AlVSe4 (P2/m)

The starting structure is that of PtSe2 (P-3m1), with Pt replaced by equal parts of Al and V in one ordered arrangement.

The geometry is from PBE+D3(BJ) (GPAW, 500 eV cutoff) under symmetry constraints. Single-point runs followed with all-electron LDA (VWN) (FLEUR).

Computing times, on virtual CPUs of a shared server
Method | k-points | One run
PBE+D3(BJ) (GPAW) | 6×11×6 | 2.1 min on 8 CPUs
LDA (VWN) (FLEUR) | 6×11×6 | not given
One run is the wall time to compute the 6-atom cell from scratch, at fixed geometry with those k-points, plus any analysis of its bands, orbitals and charges, which differs between methods.

The density of states is a broadened average over interpolated bands, and can be 20% or more from the value at the Fermi level itself. Bulk AlVSe4 was computed with parallel spins. At its relaxed geometry under PBE+D3(BJ), one antiparallel start ends within 15 meV per magnetic atom, so the true order is left open.

The crystal is monoclinic, P2/m (No. 10), with a = 5.765 Å, b = 3.396 Å, c = 6.193 Å, β = 90.2°. Its sites are Al 1f (0, 1/2, 1/2); V 1a (0, 0, 0); Se 2n (0.738, 1/2, 0.162), 2m (0.255, 0, 0.323).

Property | Method and value
Formation energy (eV/atom) | PBE+D3(BJ) gives −0.599
Spin moment per atom (μB) | PBE+D3(BJ) gives 0.06, LDA (VWN) gives 0.00
Volume per atom (Å³) | PBE+D3(BJ) gives 20.20
Density of states at E_F (states/eV per atom) | PBE+D3(BJ) gives 0.45, LDA (VWN) gives 0.48

It has no band gap in PBE+D3(BJ), and the states at the Fermi level are mainly V d and Se p.